Relaxed structures: RbBSe3

In RbBSe3, a fraction x of the Se atoms was replaced by S. Every composition used one cell of 20 atoms with 12 of these sites, and the atoms and the lattice relaxed.

RbBSe3 (P21/c), relaxed in LDA (CP2K):
{"group": "P2_1/c", "cell": {"a": 7.051, "b": 12.058, "c": 6.113, "beta": 105.38}, "sites": [["B", "4e", 0.3004, 0.2292, 0.3153], ["Rb", "4e", 0.2563, 0.5751, 0.2052], ["Se", "4e", 0.0501, 0.1819, 0.8148], ["Se", "4e", 0.2007, 0.0847, 0.1569], ["Se", "4e", 0.4665, 0.1908, 0.6325]]}

Rb4B4Se9S3 (P1), relaxed in PBEsol (GPAW):
20
Lattice="0.0012 1.8335 6.9079 -12.2018 0.0222 -0.008 0.011 -6.0363 0.0162" pbc="T T T"
Se -3.873 -1.876 0.337
Se -2.199 -4.885 0.354
S -4.921 -3.581 1.36
S -1.169 -0.556 1.365
Rb -11.304 -3.733 1.808
Rb -7.039 -0.85 1.83
B -3.335 -4.35 2.022
B -2.758 -1.33 2.016
Se -3.796 0.058 3.148
Se -2.316 -2.955 3.166
Se -8.475 -4.246 3.713
S -9.754 -1.242 3.825
B -8.917 0.147 4.839
B -9.387 -2.781 4.868
Rb -5.158 -3.404 5.146
Rb -0.922 -0.381 5.105
Se -11.146 -3.561 5.569
Se -7.136 -0.553 5.558
Se -10.007 0.646 6.549
Se -8.283 -2.373 6.584

Rb4B4Se9S3 (P1), relaxed in LDA (CP2K):
20
Lattice="0.0004 1.8197 6.7389 -11.9919 0.0153 -0.0047 0.0075 -5.984 0.0137" pbc="T T T"
Se -2.161 -4.842 0.33
Se -3.808 -1.86 0.312
S -4.868 -3.554 1.344
S -1.119 -0.557 1.353
Rb -11.124 -3.702 1.755
Rb -6.907 -0.842 1.771
B -3.292 -4.321 1.995
B -2.701 -1.327 1.989
Se -2.261 -2.945 3.136
Se -3.752 0.043 3.117
Se -8.311 -4.197 3.577
S -9.612 -1.217 3.691
B -9.239 -2.748 4.725
B -8.758 0.15 4.698
Rb -5.087 -3.386 5.03
Rb -0.888 -0.386 4.985
Se -10.989 -3.533 5.416
Se -6.983 -0.551 5.397
Se -8.148 -2.353 6.442
Se -9.83 0.637 6.414

Rb4B4Se5S7 (P1), relaxed in PBEsol (GPAW):
20
Lattice="0.0025 1.7312 6.8184 -12.0828 0.0496 -0.017 0.0242 -5.8461 0.054" pbc="T T T"
Se -2.126 -4.772 0.381
Se -3.886 -1.863 0.357
S -1.123 -0.644 1.346
S -4.896 -3.583 1.389
Rb -11.215 -3.602 1.812
Rb -6.936 -0.835 1.821
B -3.264 -4.268 2.081
B -2.745 -1.341 2.05
S -2.398 -2.881 3.105
S -3.617 0.035 3.08
Se -8.341 -4.055 3.674
S -9.718 -1.146 3.78
B -9.348 -2.669 4.835
B -8.777 0.174 4.787
Rb -0.89 -0.419 5.022
Rb -5.1 -3.328 5.071
S -10.938 -3.441 5.503
S -7.155 -0.523 5.453
Se -8.191 -2.212 6.523
Se -9.898 0.721 6.484

Rb4B4Se5S7 (P1), relaxed in LDA (CP2K):
20
Lattice="0.0005 1.732 6.6488 -11.8731 0.033 -0.0091 0.016 -5.7836 0.0359" pbc="T T T"
Se -2.097 -4.73 0.334
Se -3.816 -1.851 0.315
S -1.074 -0.649 1.332
S -4.848 -3.551 1.359
Rb -11.042 -3.576 1.761
Rb -6.797 -0.811 1.77
B -3.227 -4.243 2.037
B -2.689 -1.349 2.016
S -3.582 0.001 3.04
S -2.341 -2.885 3.059
Se -8.182 -3.979 3.532
S -9.573 -1.098 3.646
B -9.206 -2.615 4.69
B -8.617 0.193 4.654
Rb -5.033 -3.288 4.939
Rb -0.862 -0.404 4.896
S -10.788 -3.388 5.341
S -7.004 -0.505 5.305
Se -8.056 -2.181 6.379
Se -9.732 0.723 6.352

Rb2B2SeS5 (P21), relaxed in PBEsol (GPAW):
{"group": "P2_1", "cell": {"a": 5.787, "b": 11.904, "c": 7.024, "beta": 104.45}, "sites": [["B", "2a", 0.0668, 0.7719, 0.2969], ["B", "2a", 0.4308, 0.2304, 0.7085], ["Rb", "2a", 0.0561, 0.9234, 0.7424], ["Rb", "2a", 0.4689, 0.0771, 0.2691], ["S", "2a", 0.0973, 0.4056, 0.8067], ["S", "2a", 0.1202, 0.1984, 0.5493], ["S", "2a", 0.3799, 0.8041, 0.4456], ["S", "2a", 0.4122, 0.3196, 0.9372], ["S", "2a", 0.4175, 0.5932, 0.1918], ["Se", "2a", 0.0715, 0.6762, 0.0462]]}

Rb2B2SeS5 (P21), relaxed in LDA (CP2K):
{"group": "P2_1", "cell": {"a": 5.728, "b": 11.696, "c": 6.854, "beta": 105.21}, "sites": [["B", "2a", 0.0704, 0.7728, 0.2986], ["B", "2a", 0.4274, 0.2295, 0.7069], ["Rb", "2a", 0.057, 0.9249, 0.7422], ["Rb", "2a", 0.4704, 0.0763, 0.2697], ["S", "2a", 0.0975, 0.4076, 0.8067], ["S", "2a", 0.1126, 0.1966, 0.5442], ["S", "2a", 0.3874, 0.8062, 0.4505], ["S", "2a", 0.4146, 0.3194, 0.9416], ["S", "2a", 0.4185, 0.5905, 0.1935], ["Se", "2a", 0.0695, 0.6762, 0.0409]]}

RbBS3 (P21/c), relaxed in r2SCAN (VASP):
{"group": "P2_1/c", "cell": {"a": 7.123, "b": 11.916, "c": 5.826, "beta": 105.07}, "sites": [["B", "4e", 0.2917, 0.2317, 0.3164], ["Rb", "4e", 0.2588, 0.5801, 0.2022], ["S", "4e", 0.0664, 0.1772, 0.8317], ["S", "4e", 0.1898, 0.0973, 0.1516], ["S", "4e", 0.4443, 0.1961, 0.6273]]}

RbBS3 (P21/c), relaxed in PBEsol (GPAW):
{"group": "P2_1/c", "cell": {"a": 7.023, "b": 11.71, "c": 5.788, "beta": 105.24}, "sites": [["B", "4e", 0.2888, 0.2312, 0.312], ["Rb", "4e", 0.26, 0.5798, 0.2032], ["S", "4e", 0.0592, 0.1785, 0.825], ["S", "4e", 0.1864, 0.0946, 0.1468], ["S", "4e", 0.4438, 0.1947, 0.6249]]}

RbBS3 (P21/c), relaxed in LDA (CP2K):
{"group": "P2_1/c", "cell": {"a": 6.849, "b": 11.503, "c": 5.722, "beta": 106.23}, "sites": [["B", "4e", 0.2923, 0.2302, 0.3199], ["Rb", "4e", 0.2591, 0.5789, 0.2035], ["S", "4e", 0.0559, 0.1789, 0.8261], ["S", "4e", 0.1889, 0.0922, 0.15], ["S", "4e", 0.4509, 0.1923, 0.6379]]}
